HgTiPt6 (P4/mmm)

This crystal was modelled from MgTiPt6 (P4/mmm) by replacing Mg by Hg.

r2SCAN: meta-GGA DFT (VASP), gave the structure
HSE06: hybrid DFT (VASP), at the r2SCAN geometry
PBEsol: plane-wave DFT (VASP), relaxed for itself
PET-OMat-S: machine-learned potential, relaxed for itself

Computing times, on virtual CPUs of a shared Intel Xeon server
Method | k-points | One run
r2SCAN (VASP) | 10×10×5 | not given
r2SCAN (GPAW) | 10×10×5 | 3.8 min on 8 CPUs
PBEsol (VASP) | 10×10×5 | not given
LAK (VASP) | 10×10×5 | not given
rMS-RPBEl (VASP) | 10×10×5 | not given
HSE06 (VASP) | 8×8×4 | not given
PET-OMat-S | n/a | under 1 s on 1 CPU
One run is the wall time to compute the 8-atom cell from scratch, at fixed geometry with those k-points, plus any analysis of its bands, orbitals and charges, which differs between methods. HSE06 (VASP) takes its exact exchange from every second k-point along each axis.

HSE06 tends to make a metal's bands too wide and its moments too large, so a GGA is often nearer to measurement. The density of states is a broadened average over interpolated bands, and can be 20% or more from the value at the Fermi level itself.

The crystal is tetragonal, P4/mmm (No. 123), with a = 3.975 Å, c = 7.982 Å. Its sites are Hg 1a (0, 0, 0); Ti 1b (0, 0, 1/2); Pt 1c (1/2, 1/2, 0), 1d (1/2, 1/2, 1/2), 4i (0, 1/2, 0.265).

At 0 K, PET-OMat-S finds no imaginary vibration in a supercell of 32 atoms.

Formation energy (eV/atom): r2SCAN gives −0.516, PBEsol gives −0.497, PET-OMat-S gives −0.470
Volume per atom (Å³): r2SCAN gives 15.77, PBEsol gives 15.41, PET-OMat-S gives 16.05
Bulk modulus (GPa): PET-OMat-S gives 198
Density of states at E_F (states/eV per atom): r2SCAN gives 0.72, HSE06 gives 0.48, PBEsol gives 0.75

It has no band gap in r2SCAN, and the states at the Fermi level are mainly Pt d. It has none in HSE06 either.